Relaxed structures: MgLa2CrO6

Biaxial strain was applied to MgLa2CrO6 in the (0001) plane. Positive strain is tensile. The atoms and the rest of the lattice relaxed, so that the only stress is the imposed one.

MgLa2CrO6 (R-3), spin-polarized, relaxed in LDA (Quantum ESPRESSO):
{"group": "R-3", "cell": {"a": 5.453, "c": 13.068}, "sites": [["Cr", "3b", 0, 0, 0.5], ["La", "6c", 0, 0, 0.2504], ["Mg", "3a", 0, 0, 0], ["O", "18f", 0.012, 0.5652, 0.2482]]}

MgLa2CrO6 (R-3), spin-polarized, relaxed in revTPSS (VASP):
{"group": "R-3", "cell": {"a": 5.531, "c": 13.283}, "sites": [["Cr", "3b", 0, 0, 0.5], ["La", "6c", 0, 0, 0.2504], ["Mg", "3a", 0, 0, 0], ["O", "18f", 0.0113, 0.5654, 0.2483]]}

MgLa2CrO6 (R-3), -1.6% biaxial strain in the (0001) plane, spin-polarized, relaxed in r2SCAN (VASP):
{"group": "R-3", "cell": {"a": 5.441, "c": 13.443}, "sites": [["Cr", "3b", 0, 0, 0.5], ["La", "6c", 0, 0, 0.2496], ["Mg", "3a", 0, 0, 0], ["O", "18f", 0.0092, 0.5618, 0.2478]]}

MgLa2CrO6 (R-3), -1.6% biaxial strain in the (0001) plane, spin-polarized, relaxed in PBEsol (VASP):
{"group": "R-3", "cell": {"a": 5.414, "c": 13.344}, "sites": [["Cr", "3b", 0, 0, 0.5], ["La", "6c", 0, 0, 0.2497], ["Mg", "3a", 0, 0, 0], ["O", "18f", 0.0104, 0.4473, 0.2477]]}

MgLa2CrO6 (R-3), -0.8% biaxial strain in the (0001) plane, spin-polarized, relaxed in r2SCAN (VASP):
{"group": "R-3", "cell": {"a": 5.485, "c": 13.366}, "sites": [["Cr", "3b", 0, 0, 0.5], ["La", "6c", 0, 0, 0.2499], ["Mg", "3a", 0, 0, 0], ["O", "18f", 0.0103, 0.5649, 0.248]]}

MgLa2CrO6 (R-3), -0.8% biaxial strain in the (0001) plane, spin-polarized, relaxed in PBEsol (VASP):
{"group": "R-3", "cell": {"a": 5.458, "c": 13.262}, "sites": [["Cr", "3b", 0, 0, 0.5], ["La", "6c", 0, 0, 0.2501], ["Mg", "3a", 0, 0, 0], ["O", "18f", 0.0116, 0.5665, 0.248]]}

MgLa2CrO6 (R-3), +0.8% biaxial strain in the (0001) plane, spin-polarized, relaxed in r2SCAN (VASP):
{"group": "R-3", "cell": {"a": 5.574, "c": 13.221}, "sites": [["Cr", "3b", 0, 0, 0.5], ["La", "6c", 0, 0, 0.2507], ["Mg", "3a", 0, 0, 0], ["O", "18f", 0.0126, 0.5709, 0.2484]]}

MgLa2CrO6 (R-3), +0.8% biaxial strain in the (0001) plane, spin-polarized, relaxed in PBEsol (VASP):
{"group": "R-3", "cell": {"a": 5.546, "c": 13.111}, "sites": [["Cr", "3b", 0, 0, 0.5], ["La", "6c", 0, 0, 0.2511], ["Mg", "3a", 0, 0, 0], ["O", "18f", 0.014, 0.5727, 0.2485]]}

MgLa2CrO6 (R-3), +1.6% biaxial strain in the (0001) plane, spin-polarized, relaxed in r2SCAN (VASP):
{"group": "R-3", "cell": {"a": 5.618, "c": 13.155}, "sites": [["Cr", "3b", 0, 0, 0.5], ["La", "6c", 0, 0, 0.2511], ["Mg", "3a", 0, 0, 0], ["O", "18f", 0.0139, 0.5735, 0.2487]]}

MgLa2CrO6 (R-3), +1.6% biaxial strain in the (0001) plane, spin-polarized, relaxed in PBEsol (VASP):
{"group": "R-3", "cell": {"a": 5.59, "c": 13.042}, "sites": [["Cr", "3b", 0, 0, 0.5], ["La", "6c", 0, 0, 0.2516], ["Mg", "3a", 0, 0, 0], ["O", "18f", 0.0154, 0.5756, 0.2487]]}

MgLa2CrO6 (R-3), +1.6% biaxial strain in the (0001) plane, spin-polarized, relaxed in LDA (Quantum ESPRESSO):
{"group": "R-3", "cell": {"a": 5.54, "c": 12.923}, "sites": [["Cr", "3b", 0, 0, 0.5], ["La", "6c", 0, 0, 0.2512], ["Mg", "3a", 0, 0, 0], ["O", "18f", 0.0144, 0.5714, 0.2487]]}

MgLa2CrO6 (R-3), +1.6% biaxial strain in the (0001) plane, spin-polarized, relaxed in revTPSS (VASP):
{"group": "R-3", "cell": {"a": 5.619, "c": 13.142}, "sites": [["Cr", "3b", 0, 0, 0.5], ["La", "6c", 0, 0, 0.2513], ["Mg", "3a", 0, 0, 0], ["O", "18f", 0.0137, 0.5715, 0.2487]]}

MgLa2CrO6 (R-3), +1.6% biaxial strain in the (0001) plane, other dimensions held, spin-polarized, relaxed in r2SCAN (VASP):
{"group": "R-3", "cell": {"a": 5.618, "c": 13.293}, "sites": [["Cr", "3b", 0, 0, 0.5], ["La", "6c", 0, 0, 0.251], ["Mg", "3a", 0, 0, 0], ["O", "18f", 0.0139, 0.5737, 0.2484]]}

MgLa2CrO6 (R-3), +1.6% biaxial strain in the (0001) plane, other dimensions held, spin-polarized, relaxed in PBEsol (VASP):
{"group": "R-3", "cell": {"a": 5.59, "c": 13.184}, "sites": [["Cr", "3b", 0, 0, 0.5], ["La", "6c", 0, 0, 0.2516], ["Mg", "3a", 0, 0, 0], ["O", "18f", 0.0154, 0.5757, 0.2485]]}
